Relaxed structures: LiMnO2

In LiMnO2, one Li atom in 8 was replaced by Zn, Ag or Pb. All runs used one cell of 32 atoms, in which the atoms and the lattice relaxed.

LiMnO2 (Fddd), spin-polarized, relaxed in HSE06:
{"group": "Fddd", "origin": 2, "cell": {"a": 7.925, "b": 7.957, "c": 9.341}, "sites": [["Li", "16d", 0, 0, 0.5], ["Mn", "16c", 0, 0, 0], ["O", "32h", 0.0096, 0.0097, 0.249]]}

Zn substituting for Li in LiMnO2 (Fddd), 1 in 8, spin-polarized, relaxed in HSE06:
32
Lattice="-2.8382 2.8794 4.6118 2.8437 -2.8667 4.6076 5.6699 5.7336 0.0109" pbc="T T T"
Li 2.822 4.218 1.132
O 1.37 0.137 1.169
Li 2.837 1.433 1.156
Mn 0.034 1.474 1.155
Mn 5.672 4.3 1.161
Li 1.478 0.039 3.313
Mn 4.243 2.85 3.402
O 2.838 4.156 3.432
Li 4.259 0 3.46
O -0.002 1.59 3.492
O 2.832 1.564 3.47
O 5.683 1.565 3.494
Mn -1.406 2.896 3.522
Mn 1.418 2.873 3.462
Mn 7.094 2.867 3.465
O 0.004 4.182 3.454
O 5.664 4.164 3.45
Li 4.253 5.74 3.467
Li 1.359 5.707 3.611
O 4.138 0.036 5.746
O 1.555 0.022 5.761
Mn 2.84 1.44 5.766
Li 0.014 1.529 5.792
O 1.541 2.844 5.786
O 4.125 2.857 5.77
O 7.144 3.021 5.774
Mn 2.802 4.272 5.768
Zn 5.675 4.307 5.771
O 1.466 5.61 5.755
O 4.206 5.592 5.768
O -0.003 1.315 8.037
O 5.685 4.449 8.092

Zn substituting for Li in LiMnO2 (Fddd), 1 in 8, spin-polarized, relaxed in PBEsol:
32
Lattice="-2.8301 2.8608 4.5827 2.8389 -2.8385 4.5745 5.6138 5.6441 0.0191" pbc="T T T"
Li 2.796 4.177 1.139
O 1.326 0.028 1.182
Mn 0.046 1.427 1.154
Li 2.815 1.407 1.151
Mn 5.622 4.229 1.16
O 4.296 5.701 1.204
Li 1.438 0.014 3.414
Li 4.234 -0.012 3.438
Mn 1.4 2.837 3.442
Mn 4.204 2.815 3.405
Mn 7.041 2.81 3.448
O -0.013 4.14 3.428
O 2.805 4.12 3.395
O 2.813 1.535 3.457
O 5.633 1.534 3.489
O -0.005 1.555 3.489
Mn -1.405 2.86 3.479
O 5.626 4.115 3.462
Li 1.362 5.661 3.471
Li 4.207 5.659 3.452
O 1.509 -0.051 5.66
O 4.151 -0.033 5.7
Mn 2.819 1.418 5.729
Li 0.003 1.497 5.746
Mn 2.753 4.247 5.73
Zn 5.626 4.24 5.739
O 1.473 5.647 5.702
O 4.118 5.618 5.699
O 1.488 2.869 5.759
O 4.13 2.887 5.799
O 0.006 1.302 7.97
O 5.627 4.365 8.016

Zn substituting for Li in LiMnO2 (Fddd), 1 in 8, spin-polarized, relaxed in r2SCAN:
32
Lattice="-2.845 2.8836 4.586 2.8501 -2.867 4.5791 5.6693 5.7244 0.0131" pbc="T T T"
Li 2.839 1.43 1.15
Li 2.825 4.224 1.129
O 1.363 0.112 1.173
Mn 0.035 1.464 1.154
Mn 5.673 4.292 1.156
Li 1.465 0.032 3.345
Li 4.264 -0.004 3.439
O 2.836 1.561 3.443
Mn 4.244 2.85 3.382
Mn 1.416 2.872 3.443
Mn 7.098 2.859 3.446
O -0.004 4.183 3.442
O 2.836 4.161 3.4
O 5.67 4.168 3.44
Li 4.251 5.734 3.449
O -0.004 1.582 3.486
O 5.684 1.56 3.484
Mn -1.412 2.894 3.503
Li 1.367 5.712 3.54
O 1.545 0.005 5.699
O 4.154 0.016 5.704
Mn 2.841 1.438 5.732
Mn 2.797 4.279 5.732
Zn 5.676 4.3 5.739
O 1.469 5.631 5.713
O 4.205 5.609 5.718
Li 0.007 1.52 5.756
O 1.528 2.86 5.761
O 4.137 2.871 5.766
O 7.146 2.992 5.759
O -0.002 1.317 7.981
O 5.682 4.433 8.038

Zn substituting for Li in LiMnO2 (Fddd), 1 in 8, spin-polarized, relaxed in r2SCAN+rVV10:
32
Lattice="-2.8427 2.8806 4.5406 2.8476 -2.8625 4.5328 5.66 5.7124 0.0137" pbc="T T T"
Li 2.834 1.427 1.138
Mn 0.035 1.46 1.144
Li 2.823 4.218 1.119
Mn 5.664 4.283 1.145
O 1.364 0.111 1.167
Li 1.462 0.03 3.321
Mn 4.237 2.845 3.348
Li 4.258 -0.005 3.405
O 2.831 1.556 3.404
Mn 1.413 2.867 3.409
Mn 7.088 2.851 3.412
O -0.005 4.178 3.413
O 2.831 4.157 3.359
O 5.662 4.162 3.413
Li 4.243 5.723 3.416
O -0.005 1.577 3.458
O 5.675 1.554 3.454
Mn -1.411 2.889 3.47
Li 1.364 5.703 3.496
O 1.542 0.004 5.633
O 4.15 0.016 5.64
Mn 2.837 1.436 5.675
Li 0.003 1.516 5.698
O 1.523 2.855 5.71
O 4.131 2.867 5.717
O 7.137 2.98 5.71
Mn 2.791 4.274 5.674
Zn 5.667 4.292 5.682
O 1.462 5.623 5.65
O 4.197 5.603 5.654
O -0.002 1.317 7.896
O 5.672 4.422 7.951

Ag substituting for Li in LiMnO2 (Fddd), 1 in 8, spin-polarized, relaxed in HSE06:
32
Lattice="-2.8488 2.8626 4.737 2.881 -2.8378 4.7413 5.7321 5.7027 0.0351" pbc="T T T"
O 1.363 0.033 1.227
Mn 0.071 1.436 1.223
Li 2.87 1.429 1.198
Mn 5.736 4.28 1.216
Li 2.849 4.217 1.3
O 4.537 5.682 1.273
Li 1.529 0.007 3.347
O 5.738 4.129 3.418
O 5.756 1.567 3.542
Mn 4.3 2.846 3.536
O 2.871 4.149 3.529
Li 4.31 0.01 3.569
O 0.02 1.572 3.605
O 2.873 1.559 3.553
Mn -1.41 2.874 3.598
Mn 1.445 2.86 3.567
Mn 7.176 2.862 3.587
O 0.018 4.162 3.581
Li 4.311 5.712 3.585
Li 1.362 5.713 3.787
O 2.885 7.294 3.751
Li 0.042 1.504 5.834
O 4.09 2.826 5.822
Mn 2.886 1.441 5.938
O 1.553 2.866 5.919
Mn 2.82 4.285 5.911
O 1.528 5.688 5.907
O 4.086 5.741 5.896
O 4.219 0.017 5.956
Ag 5.752 4.293 5.955
O 1.681 0.057 6.053
O 0.016 1.316 8.333

Ag substituting for Li in LiMnO2 (Fddd), 1 in 8, spin-polarized, relaxed in PBEsol:
32
Lattice="-2.8757 2.8623 4.6379 2.8612 -2.8553 4.6247 5.6895 5.6701 -0.005" pbc="T T T"
Li 2.83 4.193 1.108
O 1.346 0.018 1.19
Mn 0.069 1.432 1.189
Li 2.849 1.412 1.154
Mn 5.694 4.247 1.152
O 4.49 5.659 1.221
O 5.697 4.113 3.286
Mn 4.261 2.841 3.405
O 2.831 4.128 3.448
Li 1.459 0.004 3.468
Li 4.279 -0.015 3.467
O -0.009 1.559 3.499
O 2.856 1.565 3.463
O 5.691 1.565 3.544
Mn -1.439 2.846 3.542
Mn 1.411 2.844 3.473
Mn 7.124 2.82 3.464
O -0.034 4.122 3.484
Li 4.256 5.679 3.471
O 2.815 7.244 3.655
O 1.66 0.01 5.652
O 4.022 5.698 5.72
O 4.186 -0.006 5.77
Mn 2.842 1.416 5.786
Li -0.008 1.494 5.839
O 1.498 2.837 5.802
Mn 2.753 4.255 5.757
Ag 5.686 4.251 5.783
O 1.476 5.669 5.757
O 4.023 2.822 5.92
O -0.008 1.267 8.027
Li 4.224 2.828 8.103

Ag substituting for Li in LiMnO2 (Fddd), 1 in 8, spin-polarized, relaxed in r2SCAN:
32
Lattice="-2.8772 2.8787 4.6605 2.8814 -2.8566 4.6495 5.7482 5.7249 0.0158" pbc="T T T"
Li 2.86 4.207 1.128
O 1.37 0.034 1.192
Mn 0.078 1.442 1.193
Li 2.876 1.433 1.168
Mn 5.75 4.295 1.176
O 4.545 5.712 1.224
O 5.746 4.157 3.345
Li 1.484 0.019 3.439
Li 4.317 0.004 3.493
O 0.009 1.574 3.518
O 2.883 1.578 3.492
O 5.754 1.585 3.546
Mn -1.427 2.874 3.546
Mn 1.437 2.872 3.499
Mn 4.302 2.87 3.452
Mn 7.191 2.867 3.501
O -0.008 4.166 3.505
O 2.866 4.17 3.479
Li 4.311 5.735 3.506
Li 1.391 5.725 3.558
O 2.877 7.312 3.668
O 1.675 0.038 5.789
O 4.228 0.007 5.812
Mn 2.878 1.444 5.823
O 1.528 2.881 5.834
Mn 2.796 4.302 5.804
Ag 5.752 4.306 5.831
O 1.505 5.71 5.806
O 4.078 5.757 5.789
Li 0.015 1.537 5.869
O 4.081 2.849 5.857
O 0.002 1.303 8.1

Ag substituting for Li in LiMnO2 (Fddd), 1 in 8, spin-polarized, relaxed in r2SCAN+rVV10:
32
Lattice="-2.8728 2.8756 4.6035 2.88 -2.8542 4.5947 5.7415 5.7186 0.0168" pbc="T T T"
Li 2.857 4.209 1.133
O 1.372 0.037 1.188
Mn 0.078 1.44 1.176
Li 2.873 1.431 1.155
Mn 5.744 4.29 1.163
O 4.538 5.703 1.22
O 5.741 4.155 3.308
Li 1.486 0.019 3.388
O 2.88 1.574 3.446
Mn 4.297 2.866 3.414
O 2.864 4.168 3.422
Li 4.313 0.004 3.452
O 0.01 1.57 3.492
O 5.75 1.581 3.505
Mn -1.424 2.871 3.5
Mn 1.437 2.869 3.457
Mn 7.184 2.863 3.461
O -0.006 4.164 3.468
Li 1.387 5.719 3.525
Li 4.307 5.728 3.465
O 2.874 7.301 3.622
O 1.671 0.038 5.723
O 4.227 0.005 5.735
Mn 2.795 4.297 5.738
O 1.502 5.7 5.725
O 4.077 5.753 5.71
Mn 2.877 1.442 5.754
Li 0.016 1.528 5.781
O 4.082 2.845 5.785
O 1.526 2.878 5.773
Ag 5.747 4.301 5.763
O 0.004 1.303 8.004

Pb substituting for Li in LiMnO2 (Fddd), 1 in 8, spin-polarized, relaxed in HSE06:
32
Lattice="-2.9748 2.9254 4.5607 2.9665 -2.858 4.5131 6.0724 5.9164 0.0353" pbc="T T T"
Mn 0.209 1.512 1.105
Li 3.019 1.504 1.142
O 4.965 5.968 1.091
O 1.535 0.159 1.227
Mn 6.055 4.462 1.159
O 5.791 4.374 3.171
Li 1.69 0.21 3.31
Mn 4.411 2.985 3.29
Li 4.502 0.075 3.398
O 2.996 1.697 3.401
Mn 1.531 2.967 3.422
Mn 7.538 3.033 3.416
O 0.066 4.237 3.443
O 2.96 4.266 3.386
Li 4.568 5.925 3.44
O 0.103 1.667 3.458
O 5.811 1.685 3.481
Li 1.373 5.724 3.534
Mn -1.348 2.949 3.554
O 3.344 7.476 3.708
Li 5.92 1.22 5.423
O 1.845 0.064 5.539
O 4.377 0.124 5.645
O 1.527 5.775 5.617
Mn 3.015 1.538 5.678
O 1.653 2.952 5.712
Mn 2.853 4.422 5.739
Pb 6.051 4.496 5.696
O 4.184 3.012 5.818
O 4.17 5.882 5.788
Li 0.109 1.856 5.934
O 0.218 1.391 7.876

Pb substituting for Li in LiMnO2 (Fddd), 1 in 8, spin-polarized, relaxed in PBEsol:
32
Lattice="-3.0526 2.9248 4.6847 2.9499 -2.8994 4.6013 5.841 5.6571 -0.053" pbc="T T T"
O 4.665 5.661 0.936
Li 2.928 1.397 1.13
Mn 0.128 1.456 1.057
Mn 5.848 4.225 1.104
O 1.393 0.007 1.222
Mn 4.26 2.857 3.32
O 5.625 4.209 3.255
Li 4.403 -0.053 3.431
Li 1.413 0.118 3.393
O 2.855 1.591 3.389
Mn 7.323 2.775 3.405
Li 4.322 5.687 3.446
O 5.613 1.546 3.527
O -0.031 1.576 3.458
Mn 1.402 2.859 3.473
O 2.834 4.142 3.488
Mn -1.457 2.861 3.626
O -0.052 4.127 3.556
Li 1.39 5.6 3.553
O 3.019 7.166 3.637
O 1.8 -0.046 5.417
Li 5.841 1.104 5.455
Pb 5.797 4.238 5.747
O 1.41 5.711 5.723
O 4.272 0.012 5.751
Mn 2.877 1.409 5.773
O 1.481 2.806 5.796
Mn 2.675 4.262 5.889
O 3.979 5.714 5.957
Li -0.088 1.715 6.092
O 3.953 2.865 6.13
O 0.14 1.272 8.02

Pb substituting for Li in LiMnO2 (Fddd), 1 in 8, spin-polarized, relaxed in r2SCAN:
32
Lattice="-2.9863 2.9287 4.5593 2.9709 -2.8715 4.5137 6.0453 5.889 0.024" pbc="T T T"
Mn 0.2 1.504 1.102
Li 3.01 1.491 1.137
Mn 6.032 4.435 1.149
O 4.923 5.93 1.084
O 1.519 0.135 1.228
O 5.787 4.356 3.183
Li 1.668 0.173 3.314
Mn 4.405 2.967 3.286
Li 4.495 0.055 3.394
O 2.99 1.679 3.394
Mn 1.517 2.955 3.417
Mn 7.518 2.999 3.406
O 0.043 4.231 3.44
O 2.952 4.259 3.362
Li 4.539 5.899 3.429
O 0.081 1.651 3.472
O 5.807 1.664 3.486
Mn -1.372 2.942 3.548
Li 1.365 5.737 3.52
O 3.291 7.443 3.675
O 1.839 0.048 5.505
Li 5.92 1.229 5.461
O 4.377 0.096 5.642
O 1.514 5.774 5.606
Mn 3.002 1.519 5.674
O 1.627 2.942 5.706
Mn 2.833 4.406 5.732
Pb 6.025 4.464 5.686
O 4.165 2.99 5.843
O 4.156 5.869 5.774
Li 0.084 1.81 5.887
O 0.197 1.374 7.862

Pb substituting for Li in LiMnO2 (Fddd), 1 in 8, spin-polarized, relaxed in r2SCAN+rVV10:
32
Lattice="-2.9746 2.9221 4.5136 2.97 -2.8652 4.4756 6.0396 5.8832 0.0309" pbc="T T T"
Mn 0.202 1.5 1.101
Li 3.007 1.49 1.13
Mn 6.027 4.431 1.146
O 4.918 5.925 1.098
O 1.523 0.141 1.223
O 5.79 4.351 3.157
Li 1.688 0.159 3.282
Mn 4.407 2.961 3.263
O 2.956 4.256 3.315
Li 4.492 0.057 3.368
O 2.992 1.673 3.365
Mn 1.52 2.951 3.387
Mn 7.512 2.999 3.384
O 0.048 4.229 3.41
Li 4.54 5.893 3.403
O 0.084 1.646 3.46
O 5.811 1.661 3.462
Mn -1.367 2.941 3.512
Li 1.353 5.743 3.493
O 3.29 7.434 3.648
Li 5.917 1.243 5.45
O 1.838 0.052 5.469
O 4.378 0.096 5.592
Mn 3.005 1.518 5.625
Pb 6.025 4.46 5.641
O 1.517 5.761 5.551
O 1.632 2.94 5.658
Mn 2.838 4.401 5.673
O 4.162 5.86 5.707
Li 0.093 1.793 5.8
O 4.172 2.985 5.781
O 0.199 1.376 7.788
